Relaxed structures: SnGe6Se3S2Te2

Hydrostatic pressure was applied to SnGe6Se3S2Te2. The atoms and the lattice relaxed at each pressure.

SnGe6Se3S2Te2 (Imm2), unstable to distortion according to a learned potential, relaxed in SOGGA11 (VASP) (doubtful: it relaxed to a cell whose proportions differ from the given one's by over 8%):
{"group": "Imm2", "cell": {"a": 3.961, "b": 5.625, "c": 27.658}, "sites": [["Ge", "2a", 0, 0, 0.2836], ["Ge", "2a", 0, 0, 0.437], ["Ge", "2a", 0, 0, 0.5684], ["Ge", "2a", 0, 0, 0.7156], ["Ge", "2a", 0, 0, 0.8564], ["Ge", "2a", 0, 0, 0.9936], ["S", "2b", 0, 0.5, 0.0012], ["S", "2b", 0, 0.5, 0.7198], ["Se", "2b", 0, 0.5, 0.1401], ["Se", "2b", 0, 0.5, 0.2839], ["Se", "2b", 0, 0.5, 0.4239], ["Sn", "2a", 0, 0, 0.151], ["Te", "2b", 0, 0.5, 0.5665], ["Te", "2b", 0, 0.5, 0.8589]]}

SnGe6Se3S2Te2 (Imm2), at 1 GPa, relaxed in r2SCAN (VASP):
{"group": "Imm2", "cell": {"a": 3.937, "b": 5.754, "c": 29.804}, "sites": [["Ge", "2a", 0, 0, 0.2879], ["Ge", "2a", 0, 0, 0.4397], ["Ge", "2a", 0, 0, 0.5765], ["Ge", "2a", 0, 0, 0.7224], ["Ge", "2a", 0, 0, 0.8653], ["Ge", "2a", 0, 0, 0.9992], ["S", "2b", 0, 0.5, 0.7132], ["S", "2b", 0, 0.5, 0.9918], ["Se", "2b", 0, 0.5, 0.134], ["Se", "2b", 0, 0.5, 0.2789], ["Se", "2b", 0, 0.5, 0.4221], ["Sn", "2a", 0, 0, 0.1536], ["Te", "2b", 0, 0.5, 0.563], ["Te", "2b", 0, 0.5, 0.8526]]}

SnGe6Se3S2Te2 (Imm2), at 1 GPa, relaxed in PBEsol (VASP):
{"group": "Imm2", "cell": {"a": 3.954, "b": 5.669, "c": 28.429}, "sites": [["Ge", "2a", 0, 0, 0.2856], ["Ge", "2a", 0, 0, 0.439], ["Ge", "2a", 0, 0, 0.5735], ["Ge", "2a", 0, 0, 0.72], ["Ge", "2a", 0, 0, 0.8616], ["Ge", "2a", 0, 0, 0.9967], ["S", "2b", 0, 0.5, 0.7162], ["S", "2b", 0, 0.5, 0.9958], ["Se", "2b", 0, 0.5, 0.136], ["Se", "2b", 0, 0.5, 0.281], ["Se", "2b", 0, 0.5, 0.4227], ["Sn", "2a", 0, 0, 0.1524], ["Te", "2b", 0, 0.5, 0.5646], ["Te", "2b", 0, 0.5, 0.855]]}

SnGe6Se3S2Te2 (Imm2), at 1 GPa, relaxed in SOGGA11 (VASP) (doubtful: it relaxed to a cell whose proportions differ from the given one's by over 8%):
{"group": "Imm2", "cell": {"a": 3.946, "b": 5.602, "c": 27.539}, "sites": [["Ge", "2a", 0, 0, 0.2836], ["Ge", "2a", 0, 0, 0.437], ["Ge", "2a", 0, 0, 0.5683], ["Ge", "2a", 0, 0, 0.7155], ["Ge", "2a", 0, 0, 0.8562], ["Ge", "2a", 0, 0, 0.9936], ["S", "2b", 0, 0.5, 0.0013], ["S", "2b", 0, 0.5, 0.7199], ["Se", "2b", 0, 0.5, 0.1402], ["Se", "2b", 0, 0.5, 0.2839], ["Se", "2b", 0, 0.5, 0.4239], ["Sn", "2a", 0, 0, 0.151], ["Te", "2b", 0, 0.5, 0.5666], ["Te", "2b", 0, 0.5, 0.859]]}

SnGe6Se3S2Te2 (Imm2), at 2 GPa, relaxed in r2SCAN (VASP):
{"group": "Imm2", "cell": {"a": 3.93, "b": 5.717, "c": 29.332}, "sites": [["Ge", "2a", 0, 0, 0.2874], ["Ge", "2a", 0, 0, 0.4395], ["Ge", "2a", 0, 0, 0.5759], ["Ge", "2a", 0, 0, 0.7219], ["Ge", "2a", 0, 0, 0.8644], ["Ge", "2a", 0, 0, 0.9987], ["S", "2b", 0, 0.5, 0.7138], ["S", "2b", 0, 0.5, 0.9927], ["Se", "2b", 0, 0.5, 0.1345], ["Se", "2b", 0, 0.5, 0.2794], ["Se", "2b", 0, 0.5, 0.4221], ["Sn", "2a", 0, 0, 0.1532], ["Te", "2b", 0, 0.5, 0.5635], ["Te", "2b", 0, 0.5, 0.8531]]}

SnGe6Se3S2Te2 (Imm2), at 2 GPa, relaxed in PBEsol (VASP):
{"group": "Imm2", "cell": {"a": 3.94, "b": 5.639, "c": 28.145}, "sites": [["Ge", "2a", 0, 0, 0.2853], ["Ge", "2a", 0, 0, 0.4388], ["Ge", "2a", 0, 0, 0.5728], ["Ge", "2a", 0, 0, 0.7193], ["Ge", "2a", 0, 0, 0.8609], ["Ge", "2a", 0, 0, 0.9963], ["S", "2b", 0, 0.5, 0.7167], ["S", "2b", 0, 0.5, 0.9966], ["Se", "2b", 0, 0.5, 0.1364], ["Se", "2b", 0, 0.5, 0.2813], ["Se", "2b", 0, 0.5, 0.4227], ["Sn", "2a", 0, 0, 0.1523], ["Te", "2b", 0, 0.5, 0.5649], ["Te", "2b", 0, 0.5, 0.8557]]}

SnGe6Se3S2Te2 (Imm2), at 2 GPa, relaxed in SOGGA11 (VASP):
{"group": "Imm2", "cell": {"a": 3.932, "b": 5.58, "c": 27.418}, "sites": [["Ge", "2a", 0, 0, 0.2836], ["Ge", "2a", 0, 0, 0.4369], ["Ge", "2a", 0, 0, 0.5682], ["Ge", "2a", 0, 0, 0.7153], ["Ge", "2a", 0, 0, 0.856], ["Ge", "2a", 0, 0, 0.9935], ["S", "2b", 0, 0.5, 0.0015], ["S", "2b", 0, 0.5, 0.72], ["Se", "2b", 0, 0.5, 0.1403], ["Se", "2b", 0, 0.5, 0.284], ["Se", "2b", 0, 0.5, 0.4239], ["Sn", "2a", 0, 0, 0.151], ["Te", "2b", 0, 0.5, 0.5667], ["Te", "2b", 0, 0.5, 0.8592]]}

SnGe6Se3S2Te2 (Imm2), at 4 GPa, relaxed in r2SCAN (VASP):
{"group": "Imm2", "cell": {"a": 3.914, "b": 5.654, "c": 28.62}, "sites": [["Ge", "2a", 0, 0, 0.2867], ["Ge", "2a", 0, 0, 0.4392], ["Ge", "2a", 0, 0, 0.5747], ["Ge", "2a", 0, 0, 0.7208], ["Ge", "2a", 0, 0, 0.8629], ["Ge", "2a", 0, 0, 0.9978], ["S", "2b", 0, 0.5, 0.7149], ["S", "2b", 0, 0.5, 0.9943], ["Se", "2b", 0, 0.5, 0.1353], ["Se", "2b", 0, 0.5, 0.2802], ["Se", "2b", 0, 0.5, 0.4223], ["Sn", "2a", 0, 0, 0.1526], ["Te", "2b", 0, 0.5, 0.5641], ["Te", "2b", 0, 0.5, 0.8543]]}

SnGe6Se3S2Te2 (Imm2), at 4 GPa, relaxed in PBEsol (VASP):
{"group": "Imm2", "cell": {"a": 3.915, "b": 5.585, "c": 27.709}, "sites": [["Ge", "2a", 0, 0, 0.2849], ["Ge", "2a", 0, 0, 0.4385], ["Ge", "2a", 0, 0, 0.5716], ["Ge", "2a", 0, 0, 0.7183], ["Ge", "2a", 0, 0, 0.8595], ["Ge", "2a", 0, 0, 0.9956], ["S", "2b", 0, 0.5, 0.7176], ["S", "2b", 0, 0.5, 0.998], ["Se", "2b", 0, 0.5, 0.1372], ["Se", "2b", 0, 0.5, 0.2818], ["Se", "2b", 0, 0.5, 0.4229], ["Sn", "2a", 0, 0, 0.152], ["Te", "2b", 0, 0.5, 0.5654], ["Te", "2b", 0, 0.5, 0.8567]]}

SnGe6Se3S2Te2 (Imm2), at 4 GPa, relaxed in SOGGA11 (VASP):
{"group": "Imm2", "cell": {"a": 3.904, "b": 5.54, "c": 27.211}, "sites": [["Ge", "2a", 0, 0, 0.2836], ["Ge", "2a", 0, 0, 0.437], ["Ge", "2a", 0, 0, 0.568], ["Ge", "2a", 0, 0, 0.715], ["Ge", "2a", 0, 0, 0.8557], ["Ge", "2a", 0, 0, 0.9933], ["S", "2b", 0, 0.5, 0.0017], ["S", "2b", 0, 0.5, 0.7202], ["Se", "2b", 0, 0.5, 0.1403], ["Se", "2b", 0, 0.5, 0.284], ["Se", "2b", 0, 0.5, 0.4239], ["Sn", "2a", 0, 0, 0.1511], ["Te", "2b", 0, 0.5, 0.5668], ["Te", "2b", 0, 0.5, 0.8594]]}
